Relaxed structures: Ti4VCrN6

One point defect at a time was put into Ti4VCrN6: Ti vacancy (site 1 of 2); N interstitial. The perfect cell has 24 atoms. Its lattice was held, and the atoms relaxed.

Ti4VCrN6 (C2/m), spin-polarized, relaxed in r2SCAN:
{"group": "C2/m", "cell": {"a": 15.345, "b": 2.979, "c": 5.203, "beta": 109.8}, "sites": [["Cr", "2d", 0, 0.5, 0.5], ["N", "4i", 0.0813, 0, 0.7438], ["N", "4i", 0.0817, 0.5, 0.2516], ["N", "4i", 0.2495, 0, 0.2486], ["Ti", "4i", 0.1655, 0.5, 0.9987], ["Ti", "4i", 0.1657, 0, 0.4986], ["V", "2a", 0, 0, 0]]}

Ti4VCrN6 (C2/m), spin-polarized, relaxed in PBEsol (doubtful):
{"group": "C2/m", "cell": {"a": 15.221, "b": 2.953, "c": 5.091, "beta": 109.34}, "sites": [["Cr", "2d", 0, 0.5, 0.5], ["N", "4i", 0.0797, 0, 0.4158], ["N", "4i", 0.0808, 0.5, 0.913], ["N", "4i", 0.2497, 0, 0.2498], ["Ti", "4i", 0.1654, 0, 0.8338], ["Ti", "4i", 0.1657, 0.5, 0.3348], ["V", "2a", 0, 0, 0]]}

A neutral Ti vacancy (site 1 of 2) in Ti4VCrN6 (C2/m), 24-atom cell, spin-polarized, relaxed in r2SCAN (doubtful):
23
Lattice="-1.735 -2.9789 4.9048 1.735 -2.9789 -4.9048 7.6739 1.4895 -0.0471" pbc="T T T"
N 2.224 -3.036 -2.824
Cr 8.525 -2.976 -2.499
N 7.109 -1.477 -2.099
Ti 5.647 -2.946 -1.718
Ti 5.671 -0.028 -1.696
N 4.305 -1.489 -1.164
Ti 2.812 -3 -0.858
N 1.412 -4.473 -0.488
N 1.403 -1.488 -0.434
V 0.03 -5.897 0.049
V 0.052 -3.035 0.035
N 6.268 -2.993 0.38
N 6.262 0.013 0.365
Ti 4.761 -4.469 0.801
Ti 4.93 -1.49 0.814
N 3.451 -2.917 1.189
N 3.456 -0.062 1.189
Ti 1.974 -1.495 1.614
N 0.488 -2.923 2.073
Cr -0.791 -4.471 2.416
N 5.386 -1.5 2.827
N 2.526 -1.489 3.645
Ti 1.08 -2.959 4.047

A neutral Ti vacancy (site 1 of 2) in Ti4VCrN6 (C2/m), 24-atom cell, spin-polarized, relaxed in PBEsol:
23
Lattice="-1.6884 -2.9534 4.8026 1.6884 -2.9534 -4.8026 7.6104 1.4767 0.0043" pbc="T T T"
N 2.194 -2.987 -2.792
N 7.083 -1.463 -1.988
Ti 5.602 -2.922 -1.643
Ti 5.648 -0.024 -1.611
N 4.241 -1.472 -1.139
Ti 2.767 -2.962 -0.83
N 1.375 -4.436 -0.442
N 1.333 -1.48 -0.424
V 0.015 -5.792 0.124
V 0.042 -3.07 0.114
N 6.203 -2.974 0.394
N 6.254 0.017 0.4
Ti 4.738 -4.424 0.813
Ti 4.905 -1.484 0.835
N 3.415 -2.901 1.193
N 3.429 -0.053 1.189
Ti 1.989 -1.488 1.592
N 0.505 -2.916 2.006
Cr -0.773 -4.423 2.289
Cr 6.703 0.009 2.366
N 5.411 -1.487 2.84
N 2.528 -1.48 3.594
Ti 1.086 -2.948 3.968

A neutral N interstitial in Ti4VCrN6 (C2/m), 24-atom cell, spin-polarized, relaxed in r2SCAN (doubtful):
25
Lattice="-1.735 -2.9789 4.9048 1.735 -2.9789 -4.9048 7.6739 1.4895 -0.0471" pbc="T T T"
Ti 6.632 -1.551 -3.969
Ti 3.765 -1.566 -3.31
N 2.293 -3.036 -2.892
N 7.243 -2.207 -2.093
N 7.24 -0.89 -2.101
Ti 5.647 -3.17 -1.628
N 4.336 -1.555 -1.269
Ti 2.876 -3.049 -0.85
Ti 2.908 -0.052 -0.849
N 1.475 -4.556 -0.454
N 1.476 -1.525 -0.465
V 7.675 1.432 -0.095
V 0.034 -3.038 -0.015
N 6.292 -3.045 0.378
N 6.291 -0.052 0.379
Ti 4.91 -1.551 0.774
N 3.43 -3.015 1.182
N 3.431 -0.081 1.178
Ti 1.986 -1.53 1.535
N 0.718 -3.043 1.96
Cr -0.656 -4.407 2.371
Cr -0.654 -1.671 2.374
N 5.476 -1.548 2.777
Ti 3.904 -2.905 3.259
N 2.49 -1.543 3.71

A neutral N interstitial in Ti4VCrN6 (C2/m), 24-atom cell, spin-polarized, relaxed in PBEsol:
25
Lattice="-1.6884 -2.9534 4.8026 1.6884 -2.9534 -4.8026 7.6104 1.4767 0.0043" pbc="T T T"
Ti 6.533 -1.499 -3.903
Ti 3.718 -1.565 -3.218
N 2.189 -3.012 -2.774
N 7.191 -2.23 -2.177
N 7.283 -0.953 -1.917
Ti 5.579 -3.097 -1.579
N 4.274 -1.535 -1.208
Ti 2.805 -3.017 -0.834
Ti 2.84 -0.053 -0.782
N 1.366 -4.501 -0.441
N 1.423 -1.476 -0.411
V 0.101 -2.859 0.108
V 0.006 -0.094 0.146
N 6.281 -2.98 0.33
N 6.245 -0.061 0.363
Ti 4.889 -1.526 0.795
N 3.415 -2.982 1.189
N 3.41 -0.081 1.186
Ti 2.019 -1.513 1.592
N 0.766 -3.044 1.979
Cr -0.696 -4.273 2.136
Cr -0.693 -1.823 2.193
N 5.512 -1.576 2.807
Ti 3.915 -2.922 3.203
N 2.5 -1.534 3.666
